Tetragonal Nb4C3N from first principles

This crystal was built from Hf4C3N (P4/mmm; itself made from HfC by substitution) by replacing Hf by Nb.

How was it computed?
Our DFT code relaxed the cell in r2SCAN, with our DFT code's soft PAW datasets, plane waves to 500 eV, Gaussian smearing of 0.1 eV. A copy was also relaxed with PBEsol (our DFT code) and the machine-learned potential PET-MAD-S 1.6.

Computing times, on virtual CPUs of a shared AMD EPYC server
Method | k-points | One run
r2SCAN (our DFT code) | 11×11×4 | 31 s on 1 CPU
PBEsol (our DFT code) | 11×11×4 | 17 s on 1 CPU
rSCAN (GPAW) | 11×11×4 | not given
MS0 (VASP) | 11×11×4 | not given
HSE06 (our DFT code) | 9×9×3 | 43 s on 2 CPUs
HSE12 (our DFT code) | 9×9×3 | 46 s on 2 CPUs
PET-MAD-S 1.6 | n/a | under 1 s on 1 CPU
One run is the wall time to compute the 8-atom cell from scratch, at fixed geometry with those k-points, plus any analysis of its bands, orbitals and charges, which differs between methods.

The formation energy's elemental references include diamond-cubic C. The density of states is a broadened average over interpolated bands, and can be 20% or more from the value at the Fermi level itself.

Where are the atoms?
The crystal is tetragonal (P4/mmm). Its primitive cell in JSON:
{"lattice_angstrom": [[3.1537, 0.0, 0.0], [0.0, 3.1537, 0.0], [0.0, 0.0, 8.9495]], "species": ["C", "C", "C", "N", "Nb", "Nb", "Nb", "Nb"], "fractional": [[0.5, 0.5, 0.2499], [0.0, 0.0, 0.5], [0.5, 0.5, 0.7501], [0.0, 0.0, 0.0], [0.0, 0.0, 0.7478], [0.5, 0.5, 0.0], [0.0, 0.0, 0.2522], [0.5, 0.5, 0.5]]}

What does the calculation predict?
Formation energy (eV/atom): r2SCAN gives −0.800, PBEsol gives −0.767, PET-MAD-S 1.6 gives −0.804
Volume per atom (Å³): r2SCAN gives 11.13, PBEsol gives 10.89, PET-MAD-S 1.6 gives 11.26
Bulk modulus (GPa): PBEsol gives 323, PET-MAD-S 1.6 gives 243
Density of states at E_F (states/eV per atom): r2SCAN gives 0.38, PBEsol gives 0.39

It has no band gap in r2SCAN, and the states at the Fermi level are mainly Nb d. It has none in HSE06 or HSE12 either.

What is known of its stability?
At 0 K, PBEsol finds an imaginary vibration in a supercell of 256 atoms, which may only come from too few k-points, though PBEsol in the program VASP finds no imaginary vibration at the zone centre.